Monoclinic Rb2LuSbTe4 from first principles

Rb2LuSbTe4 was derived from K2YSbTe4 (P2/m) by replacing K by Rb, then replacing Y by Lu.

Method
Our DFT code relaxed the cell in r2SCAN, with our DFT code's soft PAW datasets, plane waves to 500 eV, Gaussian smearing of 0.02 eV. That geometry also served for the hybrid HSE06 (our DFT code). A copy was also relaxed with PBEsol (our DFT code).

Computing times, on virtual CPUs of a shared AMD EPYC server
Method | k-points | One run
r2SCAN (our DFT code) | 3×5×3 | 55 s on 1 CPU
PBEsol (our DFT code) | 3×5×3 | 29 s on 1 CPU
SCAN (GPAW) | 3×5×3 | not given
MGGAC (VASP) | 3×5×3 | not given
HSE06 (our DFT code) | 2×3×2 | 54 s on 1 CPU
DSH (VASP) | 2×3×2 | not given
One run is the wall time to compute the 8-atom cell from scratch, at fixed geometry with those k-points, plus any analysis of its bands, orbitals and charges, which differs between methods. One run of DSH (VASP) leaves out the run for its permittivity.

Spin-orbit coupling is left out of the properties listed below, though the crystal holds Sb and Te.

Properties
Property | Method and value
Band gap (eV) | r2SCAN gives 1.46, HSE06 gives 1.71, PBEsol gives 1.23
Formation energy (eV/atom) | r2SCAN gives −1.093, PBEsol gives −0.905
Volume per atom (Å³) | r2SCAN gives 37.07, PBEsol gives 35.65
Mean static permittivity | r2SCAN gives 26.7
Bulk modulus (GPa) | PBEsol gives 30
Mean electronic permittivity | r2SCAN gives 8.13

In r2SCAN the gap is nearly direct; the valence edge is mainly Te p.

Stability
At 0 K, r2SCAN finds no imaginary vibration at the zone centre.

Structure
The crystal is monoclinic (P2/m). Its primitive cell in POSCAR format:
Rb2LuSbTe4
1.0
7.8105 0 0.0045
0 4.4779 0
-2.5673 0 8.4785
Rb Lu Sb Te
2 1 1 4
Direct
0 0 0
0.5 0.5 0
0 0.5 0.5
0.5 0 0.5
0.2284 0 0.6955
0.7716 0 0.3045
0.2626 0.5 0.3031
0.7374 0.5 0.6969

Rb has 6 Te at 3.64 to 3.68 Å; Lu has 6 Te at 3.05 to 3.07 Å; Sb has 6 Te at 3.10 Å.